Relaxed structures: AlPS4

The crystal structure of AlPS4 was changed from I-4 to I222 or P222. The composition was held, and the atoms and the lattice relaxed within each structure's symmetry.

AlPS4 (I-4), relaxed in r2SCAN+D3(BJ) (VASP):
{"group": "I-4", "cell": {"a": 5.488, "c": 8.722}, "sites": [["Al", "2a", 0, 0, 0], ["P", "2d", 0, 0.5, 0.75], ["S", "8g", 0.2203, 0.2728, 0.6263]]}

AlPS4 (I-4), relaxed in rev-vdW-DF2 (VASP):
{"group": "I-4", "cell": {"a": 5.478, "c": 8.781}, "sites": [["Al", "2a", 0, 0, 0], ["P", "2d", 0, 0.5, 0.75], ["S", "8g", 0.2198, 0.2666, 0.6258]]}

AlPS4 (I-4), relaxed in LDA (SIESTA):
{"group": "I-4", "cell": {"a": 5.332, "c": 8.728}, "sites": [["Al", "2a", 0, 0, 0], ["P", "2d", 0, 0.5, 0.75], ["S", "8g", 0.2179, 0.254, 0.6247]]}

AlPS4 (I222), relaxed in r2SCAN+D3(BJ) (VASP):
{"group": "I222", "cell": {"a": 5.61, "b": 5.633, "c": 9.181}, "sites": [["Al", "2a", 0, 0, 0], ["P", "2d", 0, 0.5, 0], ["S", "8k", 0.2074, 0.277, 0.1227]]}

AlPS4 (I222), relaxed in LDA (SIESTA) (doubtful: it relaxed to a cell whose proportions differ from the given one's by over 8%):
{"group": "I222", "cell": {"a": 5.594, "b": 5.661, "c": 8.397}, "sites": [["Al", "2a", 0, 0, 0], ["P", "2d", 0, 0.5, 0], ["S", "8k", 0.2154, 0.2762, 0.1324]]}

AlPS4 (P222), relaxed in r2SCAN+D3(BJ) (VASP) (doubtful: two programs disagree under rev-vdW-DF2):
{"group": "P222", "cell": {"a": 5.62, "b": 5.623, "c": 9.51}, "sites": [["Al", "1a", 0, 0, 0], ["Al", "1f", 0.5, 0, 0.5], ["P", "1b", 0.5, 0, 0], ["P", "1h", 0.5, 0.5, 0.5], ["S", "4u", 0.2752, 0.2077, 0.882], ["S", "4u", 0.2889, 0.2764, 0.3841]]}

AlPS4 (P222), relaxed in rev-vdW-DF2 (VASP) (doubtful: two programs disagree under rev-vdW-DF2):
{"group": "P222", "cell": {"a": 5.679, "b": 5.68, "c": 9.24}, "sites": [["Al", "1a", 0, 0, 0], ["Al", "1f", 0.5, 0, 0.5], ["P", "1b", 0.5, 0, 0], ["P", "1h", 0.5, 0.5, 0.5], ["S", "4u", 0.2743, 0.2095, 0.8787], ["S", "4u", 0.2862, 0.2756, 0.3815]]}
